Relaxed structures: SrLu2O4

In SrLu2O4, one Sr atom in 4 was replaced by K or Ba. All runs used one cell of 28 atoms, in which the atoms and the lattice relaxed.

SrLu2O4 (Fddd), relaxed in r2SCAN (VASP):
{"group": "Fddd", "origin": 2, "cell": {"a": 9.625, "b": 9.626, "c": 9.64}, "sites": [["Lu", "16d", 0, 0, 0.5], ["O", "32h", 0.0176, 0.0176, 0.7321], ["Sr", "8a", 0.125, 0.125, 0.125]]}

SrLu2O4 (started in Fddd), relaxed in PBEsol (VASP) (doubtful: it relaxed to a cell whose proportions differ from the given one's by over 8%):
{"group": "I4_1/amd", "origin": 2, "cell": {"a": 6.768, "c": 9.577}, "sites": [["Lu", "8d", 0, 0, 0.5], ["O", "16h", 0, 0.0349, 0.2676], ["Sr", "4a", 0, 0.25, 0.875]]}

K substituting for Sr in SrLu2O4 (Fddd), 1 in 4, spin-polarized, relaxed in r2SCAN (VASP):
{"group": "C222", "cell": {"a": 9.651, "b": 9.652, "c": 9.667}, "sites": [["K", "2d", 0, 0, 0.5], ["Lu", "8l", 0.1249, 0.3751, 0.6256], ["Lu", "8l", 0.1253, 0.1253, 0.8754], ["O", "8l", 0.1067, 0.3933, 0.3932], ["O", "8l", 0.1072, 0.1072, 0.1074], ["O", "8l", 0.1423, 0.3576, 0.8587], ["O", "8l", 0.1483, 0.1483, 0.6483], ["Sr", "2b", 0, 0.5, 0], ["Sr", "4k", 0.25, 0.25, 0.2526]]}

K substituting for Sr in SrLu2O4 (Fddd), 1 in 4, spin-polarized, relaxed in PBEsol (VASP) (doubtful: it relaxed to a cell whose proportions differ from the given one's by over 8%):
{"group": "C222", "cell": {"a": 9.599, "b": 9.602, "c": 9.608}, "sites": [["K", "2d", 0, 0, 0.5], ["Lu", "8l", 0.1252, 0.1252, 0.875], ["Lu", "8l", 0.1254, 0.3746, 0.6255], ["O", "8l", 0.1069, 0.3931, 0.393], ["O", "8l", 0.1073, 0.1073, 0.1075], ["O", "8l", 0.1423, 0.3577, 0.8593], ["O", "8l", 0.1478, 0.1478, 0.6488], ["Sr", "2b", 0, 0.5, 0], ["Sr", "4k", 0.25, 0.25, 0.2525]]}

Ba substituting for Sr in SrLu2O4 (Fddd), 1 in 4, relaxed in r2SCAN (VASP):
{"group": "P-4m2", "cell": {"a": 6.829, "c": 9.696}, "sites": [["Ba", "1a", 0, 0, 0], ["Lu", "4j", 0, 0.2513, 0.3769], ["Lu", "4k", 0.2512, 0.5, 0.127], ["O", "4j", 0, 0.2139, 0.608], ["O", "4j", 0, 0.2926, 0.1489], ["O", "4k", 0.2159, 0.5, 0.3589], ["O", "4k", 0.2835, 0.5, 0.8943], ["Sr", "1c", 0.5, 0.5, 0.5], ["Sr", "2g", 0, 0.5, 0.7494]]}

Ba substituting for Sr in SrLu2O4 (Fddd), 1 in 4, relaxed in PBEsol (VASP) (doubtful: it relaxed to a cell whose proportions differ from the given one's by over 8%):
{"group": "P-4m2", "cell": {"a": 6.804, "c": 9.622}, "sites": [["Ba", "1a", 0, 0, 0], ["Lu", "4j", 0, 0.2512, 0.3769], ["Lu", "4k", 0.251, 0.5, 0.127], ["O", "4j", 0, 0.2137, 0.6086], ["O", "4j", 0, 0.2926, 0.1481], ["O", "4k", 0.2155, 0.5, 0.3595], ["O", "4k", 0.2838, 0.5, 0.8935], ["Sr", "1c", 0.5, 0.5, 0.5], ["Sr", "2g", 0, 0.5, 0.7495]]}
